Sc4PSb3 (Cmmm)

The starting structure is a calculated one from the Alexandria database (agm006083986).

We optimised the atoms and lattice with plane-wave r2SCAN in VASP, keeping the symmetry. For comparison we relaxed it with PBEsol (VASP).

Computing times, on virtual CPUs of a shared Intel Xeon server
Method | k-points | One run
r2SCAN (VASP) | 5×5×9 | 3.5 min on 2 CPUs
PBEsol (VASP) | 5×5×9 | 2.3 min on 1 CPU
SCAN (VASP) | 5×5×9 | 7.7 min on 2 CPUs
mBEEF (VASP) | 5×5×9 | 2.5 min on 4 CPUs
HSE06 (VASP) | 6×6×10 | 54 min on 16 CPUs
One run is the wall time to compute the 8-atom cell from scratch, at fixed geometry with those k-points, plus any analysis of its bands, orbitals and charges, which differs between methods. HSE06 (VASP) takes its exact exchange from every second k-point along each axis.

The formation energy's elemental references include orthorhombic P. The thermal expansion is from quasi-harmonic theory to first order, for the perfect crystal. Against 74 measured crystals, r2SCAN's mean coefficient was typically 10% off, and one time in ten 30% or more. PBEsol's was no worse, at 9% and 21%. The phonons were computed in supercells, with k-meshes of their own and a smearing of 0.3 eV. The learned potential's expansion is only a rough guide: typically 10% off PBEsol's, and at times a third or more. A metal's electrons add a small part, which the learned potential leaves out. The heat capacity is that of harmonic phonons and any free electrons at the static lattice, with the work of expansion. Against 65 measured crystals, the heat capacity in r2SCAN or PBEsol was typically 1.5% off, and one time in ten 5% or more.

The crystal is orthorhombic (Cmmm). Its primitive cell in POSCAR format:
Sc4PSb3
1.0
4.0868 -5.7547 0
4.0868 5.7547 0
0 0 4.0438
P Sc Sb
1 4 3
Direct
0 0 0.5
0.2306 0.2306 0
0.7694 0.7694 0
0.761 0.239 0.5
0.239 0.761 0.5
0.5 0.5 0.5
0 0.5 0
0.5 0 0

Method | Formation energy (eV/atom) | Volume per atom (Å³) | Mean linear thermal expansion coefficient at 300 K (10⁻⁶/K) | Heat capacity at constant pressure at 300 K (J/(K·mol of atoms))
r2SCAN | −1.221 | 23.78 | 11.5 | 24.0
PBEsol | −1.077 | 22.82 | 11.5 | 23.9

It has no band gap in r2SCAN, and the states at the Fermi level are mainly Sc d and Sb p. It has none in HSE06 either.

At 0 K, r2SCAN finds no imaginary vibration at the zone centre.